Relaxed structures: PbBi2SnO6

Hydrostatic pressure was applied to PbBi2SnO6. The atoms and the lattice relaxed at each pressure.

PbBi2SnO6 (R32), at 2.5 GPa, relaxed in PBEsol (VASP):
{"group": "R32", "cell": {"a": 6.071, "c": 15.107}, "sites": [["Bi", "6c", 0, 0, 0.2533], ["O", "9d", 0, 0.3919, 0], ["O", "9e", 0, 0.6805, 0.5], ["Pb", "3a", 0, 0, 0], ["Sn", "3b", 0, 0, 0.5]]}

PbBi2SnO6 (R32), at 5 GPa, relaxed in PBEsol (VASP):
{"group": "R32", "cell": {"a": 6.059, "c": 14.75}, "sites": [["Bi", "6c", 0, 0, 0.2519], ["O", "9d", 0, 0.3917, 0], ["O", "9e", 0, 0.6804, 0.5], ["Pb", "3a", 0, 0, 0], ["Sn", "3b", 0, 0, 0.5]]}

PbBi2SnO6 (R32), at 7.5 GPa, relaxed in PBEsol (VASP):
{"group": "R32", "cell": {"a": 6.049, "c": 14.423}, "sites": [["Bi", "6c", 0, 0, 0.2505], ["O", "9d", 0, 0.3914, 0], ["O", "9e", 0, 0.6805, 0.5], ["Pb", "3a", 0, 0, 0], ["Sn", "3b", 0, 0, 0.5]]}
